Relaxed structures: IrBi3O7

In IrBi3O7, one O atom in 28 (site 2 of 4) was replaced by N, S or Cl. All runs used one cell of 44 atoms, in which the atoms and the lattice relaxed.

IrBi3O7 (Cmcm), relaxed in r2SCAN (our DFT code):
{"group": "Cmcm", "cell": {"a": 7.704, "b": 10.686, "c": 7.474}, "sites": [["Bi", "4a", 0, 0, 0], ["Bi", "8g", 0.2353, 0.2632, 0.25], ["Ir", "4b", 0, 0.5, 0], ["O", "4c", 0, 0.1375, 0.25], ["O", "4c", 0, 0.1381, 0.75], ["O", "4c", 0, 0.4411, 0.25], ["O", "16h", 0.1927, 0.3782, 0.531]]}

IrBi3O7 (Cmcm), relaxed in BEEF-vdW (VASP):
{"group": "Cmcm", "cell": {"a": 7.806, "b": 10.861, "c": 7.604}, "sites": [["Bi", "4a", 0, 0, 0], ["Bi", "8g", 0.2357, 0.2632, 0.25], ["Ir", "4b", 0, 0.5, 0], ["O", "4c", 0, 0.136, 0.75], ["O", "4c", 0, 0.1382, 0.25], ["O", "4c", 0, 0.4404, 0.25], ["O", "16h", 0.1925, 0.3783, 0.5297]]}

IrBi3O7 (Cmcm), relaxed in HSE06 (our DFT code):
{"group": "Cmcm", "cell": {"a": 7.708, "b": 10.614, "c": 7.415}, "sites": [["Bi", "4a", 0, 0, 0], ["Bi", "8g", 0.2357, 0.2626, 0.25], ["Ir", "4b", 0, 0.5, 0], ["O", "4c", 0, 0.138, 0.25], ["O", "4c", 0, 0.1405, 0.75], ["O", "4c", 0, 0.4447, 0.25], ["O", "16h", 0.1929, 0.3772, 0.5307]]}

N substituting for O (site 2 of 4) in IrBi3O7 (Cmcm), 1 in 28, relaxed in r2SCAN (our DFT code):
{"group": "Imm2", "cell": {"a": 7.644, "b": 14.924, "c": 10.839}, "sites": [["Bi", "4c", 0.2311, 0.5, 0.2614], ["Bi", "4c", 0.2346, 0, 0.2573], ["Bi", "4d", 0, 0.124, 0.9902], ["Bi", "4d", 0, 0.3715, 0.9882], ["Bi", "8e", 0.2402, 0.2509, 0.7341], ["Ir", "4d", 0, 0.118, 0.5078], ["Ir", "4d", 0, 0.3765, 0.5035], ["N", "2a", 0, 0, 0.4793], ["O", "2a", 0, 0, 0.1167], ["O", "2a", 0, 0, 0.8397], ["O", "2b", 0, 0.5, 0.1341], ["O", "2b", 0, 0.5, 0.4531], ["O", "2b", 0, 0.5, 0.8322], ["O", "4d", 0, 0.2496, 0.1082], ["O", "4d", 0, 0.2505, 0.5676], ["O", "4d", 0, 0.2539, 0.8466], ["O", "8e", 0.1917, 0.3604, 0.3855], ["O", "8e", 0.194, 0.11, 0.6347], ["O", "8e", 0.1953, 0.3915, 0.626], ["O", "8e", 0.1966, 0.1414, 0.3905]]}

N substituting for O (site 2 of 4) in IrBi3O7 (Cmcm), 1 in 28, relaxed in PBEsol (our DFT code):
{"group": "Imm2", "cell": {"a": 7.662, "b": 14.909, "c": 10.704}, "sites": [["Bi", "4c", 0.2323, 0.5, 0.2628], ["Bi", "4c", 0.2327, 0, 0.2634], ["Bi", "4d", 0, 0.1248, 0.9945], ["Bi", "4d", 0, 0.3733, 0.9933], ["Bi", "8e", 0.2364, 0.2504, 0.7331], ["Ir", "4d", 0, 0.1191, 0.5026], ["Ir", "4d", 0, 0.3765, 0.5021], ["N", "2a", 0, 0, 0.4655], ["O", "2a", 0, 0, 0.1288], ["O", "2a", 0, 0, 0.8492], ["O", "2b", 0, 0.5, 0.1326], ["O", "2b", 0, 0.5, 0.4469], ["O", "2b", 0, 0.5, 0.844], ["O", "4d", 0, 0.2499, 0.1222], ["O", "4d", 0, 0.2499, 0.8551], ["O", "4d", 0, 0.2508, 0.5644], ["O", "8e", 0.192, 0.3605, 0.3831], ["O", "8e", 0.1933, 0.1101, 0.628], ["O", "8e", 0.1935, 0.3918, 0.6242], ["O", "8e", 0.1956, 0.1404, 0.3846]]}

N substituting for O (site 2 of 4) in IrBi3O7 (Cmcm), 1 in 28, relaxed in BEEF-vdW (VASP):
{"group": "Imm2", "cell": {"a": 7.803, "b": 15.162, "c": 10.929}, "sites": [["Bi", "4c", 0.2336, 0.5, 0.2607], ["Bi", "4c", 0.2369, 0, 0.2593], ["Bi", "4d", 0, 0.1244, 0.9944], ["Bi", "4d", 0, 0.3726, 0.9931], ["Bi", "8e", 0.2375, 0.2506, 0.7347], ["Ir", "4d", 0, 0.1185, 0.5036], ["Ir", "4d", 0, 0.376, 0.5012], ["N", "2a", 0, 0, 0.4726], ["O", "2a", 0, 0, 0.1266], ["O", "2a", 0, 0, 0.8499], ["O", "2b", 0, 0.5, 0.1335], ["O", "2b", 0, 0.5, 0.4473], ["O", "2b", 0, 0.5, 0.8447], ["O", "4d", 0, 0.2496, 0.1207], ["O", "4d", 0, 0.2504, 0.564], ["O", "4d", 0, 0.2508, 0.8529], ["O", "8e", 0.1917, 0.3599, 0.3828], ["O", "8e", 0.1931, 0.3916, 0.6239], ["O", "8e", 0.1939, 0.1105, 0.6299], ["O", "8e", 0.1956, 0.1401, 0.3851]]}

N substituting for O (site 2 of 4) in IrBi3O7 (Cmcm), 1 in 28, relaxed in HSE06 (our DFT code):
{"group": "Imm2", "cell": {"a": 7.648, "b": 14.813, "c": 10.775}, "sites": [["Bi", "4c", 0.2305, 0.5, 0.2656], ["Bi", "4c", 0.2369, 0, 0.2547], ["Bi", "4d", 0, 0.1231, 0.9927], ["Bi", "4d", 0, 0.3702, 0.9868], ["Bi", "8e", 0.2395, 0.2509, 0.7337], ["Ir", "4d", 0, 0.1176, 0.5099], ["Ir", "4d", 0, 0.3764, 0.5007], ["N", "2a", 0, 0, 0.4843], ["O", "2a", 0, 0, 0.1134], ["O", "2a", 0, 0, 0.8397], ["O", "2b", 0, 0.5, 0.1499], ["O", "2b", 0, 0.5, 0.4474], ["O", "2b", 0, 0.5, 0.8285], ["O", "4d", 0, 0.2498, 0.5678], ["O", "4d", 0, 0.2503, 0.1095], ["O", "4d", 0, 0.2586, 0.8461], ["O", "8e", 0.1908, 0.3631, 0.3809], ["O", "8e", 0.1943, 0.1083, 0.6377], ["O", "8e", 0.1967, 0.1422, 0.3924], ["O", "8e", 0.1987, 0.3917, 0.6227]]}

S substituting for O (site 2 of 4) in IrBi3O7 (Cmcm), 1 in 28, relaxed in r2SCAN (our DFT code):
{"group": "Imm2", "cell": {"a": 7.649, "b": 15.283, "c": 10.8}, "sites": [["Bi", "4c", 0.2323, 0.5, 0.2592], ["Bi", "4c", 0.2443, 0, 0.2475], ["Bi", "4d", 0, 0.1239, 0.9928], ["Bi", "4d", 0, 0.3694, 0.9916], ["Bi", "8e", 0.241, 0.2484, 0.7402], ["Ir", "4d", 0, 0.133, 0.5103], ["Ir", "4d", 0, 0.3777, 0.5013], ["O", "2a", 0, 0, 0.1275], ["O", "2a", 0, 0, 0.8569], ["O", "2b", 0, 0.5, 0.1276], ["O", "2b", 0, 0.5, 0.4424], ["O", "2b", 0, 0.5, 0.8421], ["O", "4d", 0, 0.2474, 0.8537], ["O", "4d", 0, 0.2523, 0.1175], ["O", "4d", 0, 0.2582, 0.5684], ["O", "8e", 0.1886, 0.116, 0.636], ["O", "8e", 0.1918, 0.3611, 0.3798], ["O", "8e", 0.1971, 0.3926, 0.6204], ["O", "8e", 0.2002, 0.1508, 0.3929], ["S", "2a", 0, 0, 0.4419]]}

S substituting for O (site 2 of 4) in IrBi3O7 (Cmcm), 1 in 28, relaxed in PBEsol (our DFT code):
{"group": "Imm2", "cell": {"a": 7.629, "b": 15.287, "c": 10.725}, "sites": [["Bi", "4c", 0.2335, 0.5, 0.2621], ["Bi", "4c", 0.2448, 0, 0.2516], ["Bi", "4d", 0, 0.1244, 0.9965], ["Bi", "4d", 0, 0.3721, 0.9971], ["Bi", "8e", 0.2379, 0.2498, 0.7386], ["Ir", "4d", 0, 0.1336, 0.5069], ["Ir", "4d", 0, 0.3769, 0.4988], ["O", "2a", 0, 0, 0.1331], ["O", "2a", 0, 0, 0.8633], ["O", "2b", 0, 0.5, 0.1316], ["O", "2b", 0, 0.5, 0.4374], ["O", "2b", 0, 0.5, 0.863], ["O", "4d", 0, 0.2475, 0.8616], ["O", "4d", 0, 0.2491, 0.1309], ["O", "4d", 0, 0.2578, 0.563], ["O", "8e", 0.1912, 0.3621, 0.3766], ["O", "8e", 0.1912, 0.1173, 0.6296], ["O", "8e", 0.195, 0.3907, 0.618], ["O", "8e", 0.1984, 0.1473, 0.3863], ["S", "2a", 0, 0, 0.4384]]}

S substituting for O (site 2 of 4) in IrBi3O7 (Cmcm), 1 in 28, relaxed in BEEF-vdW (VASP):
{"group": "Imm2", "cell": {"a": 7.768, "b": 15.54, "c": 10.93}, "sites": [["Bi", "4c", 0.2341, 0.5, 0.2605], ["Bi", "4c", 0.246, 0, 0.2495], ["Bi", "4d", 0, 0.124, 0.9964], ["Bi", "4d", 0, 0.3712, 0.9958], ["Bi", "8e", 0.2393, 0.2491, 0.7402], ["Ir", "4d", 0, 0.1333, 0.5073], ["Ir", "4d", 0, 0.3769, 0.4993], ["O", "2a", 0, 0, 0.1326], ["O", "2a", 0, 0, 0.8635], ["O", "2b", 0, 0.5, 0.1325], ["O", "2b", 0, 0.5, 0.4386], ["O", "2b", 0, 0.5, 0.8592], ["O", "4d", 0, 0.2476, 0.8592], ["O", "4d", 0, 0.2502, 0.128], ["O", "4d", 0, 0.2577, 0.564], ["O", "8e", 0.1906, 0.1162, 0.6305], ["O", "8e", 0.1914, 0.3617, 0.3771], ["O", "8e", 0.1953, 0.3912, 0.619], ["O", "8e", 0.1985, 0.1483, 0.387], ["S", "2a", 0, 0, 0.4382]]}

S substituting for O (site 2 of 4) in IrBi3O7 (Cmcm), 1 in 28, relaxed in HSE06 (our DFT code):
{"group": "Imm2", "cell": {"a": 7.624, "b": 15.131, "c": 10.74}, "sites": [["Bi", "4c", 0.2336, 0.5, 0.2587], ["Bi", "4c", 0.2405, 0, 0.2509], ["Bi", "4d", 0, 0.1266, 0.991], ["Bi", "4d", 0, 0.3693, 0.9908], ["Bi", "8e", 0.241, 0.2483, 0.7387], ["Ir", "4d", 0, 0.1301, 0.5083], ["Ir", "4d", 0, 0.3799, 0.504], ["O", "2a", 0, 0, 0.1383], ["O", "2a", 0, 0, 0.843], ["O", "2b", 0, 0.5, 0.131], ["O", "2b", 0, 0.5, 0.4529], ["O", "2b", 0, 0.5, 0.8283], ["O", "4d", 0, 0.2443, 0.8518], ["O", "4d", 0, 0.2507, 0.1075], ["O", "4d", 0, 0.2584, 0.5732], ["O", "8e", 0.1904, 0.3623, 0.3832], ["O", "8e", 0.1944, 0.1121, 0.6356], ["O", "8e", 0.2019, 0.3954, 0.6251], ["O", "8e", 0.2029, 0.1476, 0.3903], ["S", "2a", 0, 0, 0.4421]]}

Cl substituting for O (site 2 of 4) in IrBi3O7 (Cmcm), 1 in 28, relaxed in r2SCAN (our DFT code):
{"group": "Imm2", "cell": {"a": 7.659, "b": 15.377, "c": 10.91}, "sites": [["Bi", "4c", 0.2302, 0.5, 0.258], ["Bi", "4c", 0.2479, 0, 0.2414], ["Bi", "4d", 0, 0.1188, 0.9937], ["Bi", "4d", 0, 0.3653, 0.9905], ["Bi", "8e", 0.2446, 0.2486, 0.7445], ["Cl", "2a", 0, 0, 0.4577], ["Ir", "4d", 0, 0.1431, 0.5174], ["Ir", "4d", 0, 0.3783, 0.4967], ["O", "2a", 0, 0, 0.1146], ["O", "2a", 0, 0, 0.8645], ["O", "2b", 0, 0.5, 0.1321], ["O", "2b", 0, 0.5, 0.4299], ["O", "2b", 0, 0.5, 0.8326], ["O", "4d", 0, 0.2531, 0.8513], ["O", "4d", 0, 0.2554, 0.1195], ["O", "4d", 0, 0.2623, 0.5692], ["O", "8e", 0.1849, 0.1226, 0.64], ["O", "8e", 0.1913, 0.3617, 0.3752], ["O", "8e", 0.1965, 0.1537, 0.4001], ["O", "8e", 0.199, 0.3956, 0.6135]]}

Cl substituting for O (site 2 of 4) in IrBi3O7 (Cmcm), 1 in 28, relaxed in PBEsol (our DFT code):
{"group": "Imm2", "cell": {"a": 7.653, "b": 15.312, "c": 10.769}, "sites": [["Bi", "4c", 0.2342, 0.5, 0.2624], ["Bi", "4c", 0.2488, 0, 0.2464], ["Bi", "4d", 0, 0.1236, 0.9984], ["Bi", "4d", 0, 0.3725, 0.9987], ["Bi", "8e", 0.2395, 0.2502, 0.7414], ["Cl", "2a", 0, 0, 0.4475], ["Ir", "4d", 0, 0.1409, 0.5091], ["Ir", "4d", 0, 0.3772, 0.4951], ["O", "2a", 0, 0, 0.1341], ["O", "2a", 0, 0, 0.8701], ["O", "2b", 0, 0.5, 0.1336], ["O", "2b", 0, 0.5, 0.4288], ["O", "2b", 0, 0.5, 0.8659], ["O", "4d", 0, 0.2485, 0.8632], ["O", "4d", 0, 0.2499, 0.1361], ["O", "4d", 0, 0.2601, 0.5624], ["O", "8e", 0.1913, 0.1214, 0.6285], ["O", "8e", 0.1915, 0.3621, 0.3735], ["O", "8e", 0.1939, 0.1476, 0.3868], ["O", "8e", 0.1957, 0.3926, 0.6139]]}

Cl substituting for O (site 2 of 4) in IrBi3O7 (Cmcm), 1 in 28, relaxed in BEEF-vdW (VASP):
{"group": "Imm2", "cell": {"a": 7.791, "b": 15.616, "c": 10.979}, "sites": [["Bi", "4c", 0.2333, 0.5, 0.2603], ["Bi", "4c", 0.2497, 0.5, 0.7449], ["Bi", "4d", 0, 0.1212, 0.9988], ["Bi", "4d", 0, 0.3696, 0.9967], ["Bi", "8e", 0.2414, 0.2489, 0.7435], ["Cl", "2a", 0, 0, 0.4504], ["Ir", "4d", 0, 0.1426, 0.5102], ["Ir", "4d", 0, 0.3777, 0.4955], ["O", "2a", 0, 0, 0.1309], ["O", "2a", 0, 0, 0.8713], ["O", "2b", 0, 0.5, 0.135], ["O", "2b", 0, 0.5, 0.4281], ["O", "2b", 0, 0.5, 0.8582], ["O", "4d", 0, 0.2497, 0.8606], ["O", "4d", 0, 0.2521, 0.1326], ["O", "4d", 0, 0.2609, 0.5638], ["O", "8e", 0.1898, 0.1217, 0.6299], ["O", "8e", 0.192, 0.3623, 0.3735], ["O", "8e", 0.1932, 0.1496, 0.3884], ["O", "8e", 0.1963, 0.3938, 0.6146]]}

Cl substituting for O (site 2 of 4) in IrBi3O7 (Cmcm), 1 in 28, relaxed in HSE06 (our DFT code):
{"group": "Imm2", "cell": {"a": 7.683, "b": 15.302, "c": 10.882}, "sites": [["Bi", "4c", 0.2283, 0.5, 0.2587], ["Bi", "4c", 0.2479, 0.5, 0.7397], ["Bi", "4d", 0, 0.1159, 0.9977], ["Bi", "4d", 0, 0.363, 0.9899], ["Bi", "8e", 0.2443, 0.2464, 0.7457], ["Cl", "2a", 0, 0, 0.4562], ["Ir", "4d", 0, 0.1452, 0.5161], ["Ir", "4d", 0, 0.3783, 0.4943], ["O", "2a", 0, 0, 0.1178], ["O", "2a", 0, 0, 0.8726], ["O", "2b", 0, 0.5, 0.1381], ["O", "2b", 0, 0.5, 0.426], ["O", "2b", 0, 0.5, 0.8326], ["O", "4d", 0, 0.2545, 0.8522], ["O", "4d", 0, 0.2596, 0.1278], ["O", "4d", 0, 0.2639, 0.5662], ["O", "8e", 0.181, 0.1243, 0.6397], ["O", "8e", 0.1919, 0.3622, 0.3712], ["O", "8e", 0.1968, 0.1569, 0.4015], ["O", "8e", 0.2006, 0.3974, 0.6098]]}
